Relaxed structures: Au6Zn8Sn

In Au6Zn8Sn, one Zn atom in 16 (6-fold site) was replaced by Co, Ni or Ga. All runs used one cell of 30 atoms, in which the atoms and the lattice relaxed.

Au6Zn8Sn (R-3), relaxed in PBEsol:
{"group": "R-3", "cell": {"a": 7.562, "c": 15.972}, "sites": [["Au", "18f", 0.0003, 0.6537, 0.0566], ["Sn", "3a", 0, 0, 0], ["Zn", "6c", 0, 0, 0.333], ["Zn", "18f", 0.0009, 0.6652, 0.5481]]}

Au6Zn8Sn (R-3), relaxed in HSE06:
{"group": "R-3", "cell": {"a": 7.666, "c": 16.131}, "sites": [["Au", "18f", 0.0002, 0.3445, 0.9452], ["Sn", "3a", 0, 0, 0], ["Zn", "6c", 0, 0, 0.3335], ["Zn", "18f", 0.0016, 0.665, 0.8802]]}

Co substituting for Zn (6-fold site) in Au6Zn8Sn (R-3), 1 in 16, spin-polarized, relaxed in PBEsol:
{"group": "R3", "cell": {"a": 7.552, "c": 31.868}, "sites": [["Au", "9b", 0.0022, 0.6558, 0.4716], ["Au", "9b", 0.0024, 0.6527, 0.9713], ["Au", "9b", 0.0133, 0.3354, 0.3621], ["Au", "9b", 0.0174, 0.3393, 0.8614], ["Co", "3a", 0, 0, 0.1646], ["Sn", "3a", 0, 0, 0.5007], ["Sn", "3a", 0, 0, 0.9991], ["Zn", "3a", 0, 0, 0.3356], ["Zn", "3a", 0, 0, 0.6658], ["Zn", "3a", 0, 0, 0.8355], ["Zn", "9b", 0.0006, 0.6649, 0.8919], ["Zn", "9b", 0.0009, 0.6687, 0.0591], ["Zn", "9b", 0.0045, 0.3274, 0.1081], ["Zn", "9b", 0.0055, 0.3351, 0.6073]]}

Ni substituting for Zn (6-fold site) in Au6Zn8Sn (R-3), 1 in 16, relaxed in PBEsol:
{"group": "R3", "cell": {"a": 7.524, "c": 31.932}, "sites": [["Au", "9b", 0.001, 0.3472, 0.0293], ["Au", "9b", 0.0166, 0.6828, 0.3047], ["Au", "9b", 0.0197, 0.6687, 0.4715], ["Au", "9b", 0.0316, 0.3554, 0.861], ["Ni", "3a", 0, 0, 0.1532], ["Sn", "3a", 0, 0, 0.5028], ["Sn", "3a", 0, 0, 0.9991], ["Zn", "3a", 0, 0, 0.3342], ["Zn", "3a", 0, 0, 0.6678], ["Zn", "3a", 0, 0, 0.8431], ["Zn", "9b", 0.0008, 0.6601, 0.2257], ["Zn", "9b", 0.0036, 0.6679, 0.7258], ["Zn", "9b", 0.0053, 0.3375, 0.6069], ["Zn", "9b", 0.0082, 0.314, 0.1084]]}

Ga substituting for Zn (6-fold site) in Au6Zn8Sn (R-3), 1 in 16, relaxed in PBEsol:
{"group": "R3", "cell": {"a": 7.556, "c": 32.1}, "sites": [["Au", "9b", 0.0006, 0.3473, 0.4711], ["Au", "9b", 0.0009, 0.6541, 0.0283], ["Au", "9b", 0.0139, 0.6805, 0.8623], ["Au", "9b", 0.0139, 0.3337, 0.3051], ["Ga", "3a", 0, 0, 0.8332], ["Sn", "3a", 0, 0, 0.5001], ["Sn", "3a", 0, 0, 0.9998], ["Zn", "3a", 0, 0, 0.1667], ["Zn", "3a", 0, 0, 0.3327], ["Zn", "3a", 0, 0, 0.6674], ["Zn", "9b", 0.0004, 0.332, 0.0589], ["Zn", "9b", 0.0041, 0.6691, 0.6078], ["Zn", "9b", 0.0053, 0.3364, 0.2264], ["Zn", "9b", 0.0073, 0.6734, 0.1069]]}

Ga substituting for Zn (6-fold site) in Au6Zn8Sn (R-3), 1 in 16, relaxed in HSE06:
{"group": "R3", "cell": {"a": 7.655, "c": 32.403}, "sites": [["Au", "9b", 0.001, 0.3454, 0.0273], ["Au", "9b", 0.0117, 0.6769, 0.306], ["Au", "9b", 0.0124, 0.3344, 0.8612], ["Au", "9b", 0.0126, 0.6774, 0.8054], ["Ga", "3a", 0, 0, 0.1669], ["Sn", "3a", 0, 0, 0.0002], ["Sn", "3a", 0, 0, 0.5], ["Zn", "3a", 0, 0, 0.3324], ["Zn", "3a", 0, 0, 0.6678], ["Zn", "3a", 0, 0, 0.8329], ["Zn", "9b", 0.0033, 0.3341, 0.2738], ["Zn", "9b", 0.0033, 0.6675, 0.0595], ["Zn", "9b", 0.0037, 0.335, 0.4396], ["Zn", "9b", 0.0096, 0.6713, 0.5605]]}
